Relaxed structures: LuGe2

Biaxial strain was applied to LuGe2 in the (100) plane. Positive strain is tensile. The atoms and the rest of the lattice relaxed, so that the only stress is the imposed one.

LuGe2 (Cmmm), relaxed in r2SCAN (our DFT code):
{"group": "Cmmm", "cell": {"a": 3.876, "b": 15.745, "c": 3.943}, "sites": [["Ge", "2b", 0, 0.5, 0], ["Ge", "2d", 0, 0, 0.5], ["Ge", "4j", 0, 0.3012, 0.5], ["Lu", "4i", 0, 0.1407, 0]]}

LuGe2 (Cmmm), relaxed in PBEsol (our DFT code):
{"group": "Cmmm", "cell": {"a": 3.893, "b": 14.92, "c": 3.976}, "sites": [["Ge", "2b", 0, 0.5, 0], ["Ge", "2d", 0, 0, 0.5], ["Ge", "4j", 0, 0.3071, 0.5], ["Lu", "4i", 0, 0.1431, 0]]}

LuGe2 (Cmmm), -2% biaxial strain in the (100) plane, relaxed in r2SCAN (our DFT code):
{"group": "Cmmm", "cell": {"a": 3.923, "b": 15.428, "c": 3.865}, "sites": [["Ge", "2b", 0, 0.5, 0], ["Ge", "2d", 0, 0, 0.5], ["Ge", "4j", 0, 0.302, 0.5], ["Lu", "4i", 0, 0.1413, 0]]}

LuGe2 (Cmmm), -2% biaxial strain in the (100) plane, relaxed in PBEsol (our DFT code):
{"group": "Cmmm", "cell": {"a": 3.95, "b": 14.622, "c": 3.897}, "sites": [["Ge", "2b", 0, 0.5, 0], ["Ge", "2d", 0, 0, 0.5], ["Ge", "4j", 0, 0.3085, 0.5], ["Lu", "4i", 0, 0.1433, 0]]}

LuGe2 (Cmmm), -1% biaxial strain in the (100) plane, relaxed in r2SCAN (our DFT code):
{"group": "Cmmm", "cell": {"a": 3.898, "b": 15.585, "c": 3.904}, "sites": [["Ge", "2b", 0, 0.5, 0], ["Ge", "2d", 0, 0, 0.5], ["Ge", "4j", 0, 0.3015, 0.5], ["Lu", "4i", 0, 0.141, 0]]}

LuGe2 (Cmmm), -1% biaxial strain in the (100) plane, relaxed in PBEsol (our DFT code):
{"group": "Cmmm", "cell": {"a": 3.922, "b": 14.771, "c": 3.937}, "sites": [["Ge", "2b", 0, 0.5, 0], ["Ge", "2d", 0, 0, 0.5], ["Ge", "4j", 0, 0.3078, 0.5], ["Lu", "4i", 0, 0.1432, 0]]}

LuGe2 (Cmmm), +1% biaxial strain in the (100) plane, relaxed in r2SCAN (our DFT code):
{"group": "Cmmm", "cell": {"a": 3.854, "b": 15.9, "c": 3.983}, "sites": [["Ge", "2b", 0, 0.5, 0], ["Ge", "2d", 0, 0, 0.5], ["Ge", "4j", 0, 0.3008, 0.5], ["Lu", "4i", 0, 0.1404, 0]]}

LuGe2 (Cmmm), +1% biaxial strain in the (100) plane, relaxed in PBEsol (our DFT code):
{"group": "Cmmm", "cell": {"a": 3.866, "b": 15.069, "c": 4.016}, "sites": [["Ge", "2b", 0, 0.5, 0], ["Ge", "2d", 0, 0, 0.5], ["Ge", "4j", 0, 0.3065, 0.5], ["Lu", "4i", 0, 0.143, 0]]}

LuGe2 (Cmmm), +1% biaxial strain in the (100) plane, relaxed in rev-vdW-DF2 (CP2K):
{"group": "Cmmm", "cell": {"a": 3.942, "b": 15.33, "c": 4.08}, "sites": [["Ge", "2b", 0, 0.5, 0], ["Ge", "2d", 0, 0, 0.5], ["Ge", "4j", 0, 0.3076, 0.5], ["Lu", "4i", 0, 0.1431, 0]]}

LuGe2 (Cmmm), +2% biaxial strain in the (100) plane, relaxed in r2SCAN (our DFT code):
{"group": "Cmmm", "cell": {"a": 3.826, "b": 16.057, "c": 4.022}, "sites": [["Ge", "2b", 0, 0.5, 0], ["Ge", "2d", 0, 0, 0.5], ["Ge", "4j", 0, 0.3006, 0.5], ["Lu", "4i", 0, 0.1404, 0]]}

LuGe2 (Cmmm), +2% biaxial strain in the (100) plane, relaxed in PBEsol (our DFT code):
{"group": "Cmmm", "cell": {"a": 3.841, "b": 15.219, "c": 4.056}, "sites": [["Ge", "2b", 0, 0.5, 0], ["Ge", "2d", 0, 0, 0.5], ["Ge", "4j", 0, 0.306, 0.5], ["Lu", "4i", 0, 0.143, 0]]}

LuGe2 (Cmmm), +2% biaxial strain in the (100) plane, other dimensions held, relaxed in r2SCAN (our DFT code):
{"group": "Cmmm", "cell": {"a": 3.876, "b": 16.057, "c": 4.022}, "sites": [["Ge", "2b", 0, 0.5, 0], ["Ge", "2d", 0, 0, 0.5], ["Ge", "4j", 0, 0.3004, 0.5], ["Lu", "4i", 0, 0.1399, 0]]}

LuGe2 (Cmmm), +2% biaxial strain in the (100) plane, other dimensions held, relaxed in PBEsol (our DFT code):
{"group": "Cmmm", "cell": {"a": 3.893, "b": 15.219, "c": 4.056}, "sites": [["Ge", "2b", 0, 0.5, 0], ["Ge", "2d", 0, 0, 0.5], ["Ge", "4j", 0, 0.306, 0.5], ["Lu", "4i", 0, 0.1427, 0]]}

LuGe2 (Cmmm), +2% biaxial strain in the (100) plane, other dimensions held, relaxed in rev-vdW-DF2 (CP2K):
{"group": "Cmmm", "cell": {"a": 3.979, "b": 15.482, "c": 4.12}, "sites": [["Ge", "2b", 0, 0.5, 0], ["Ge", "2d", 0, 0, 0.5], ["Ge", "4j", 0, 0.3072, 0.5], ["Lu", "4i", 0, 0.1426, 0]]}
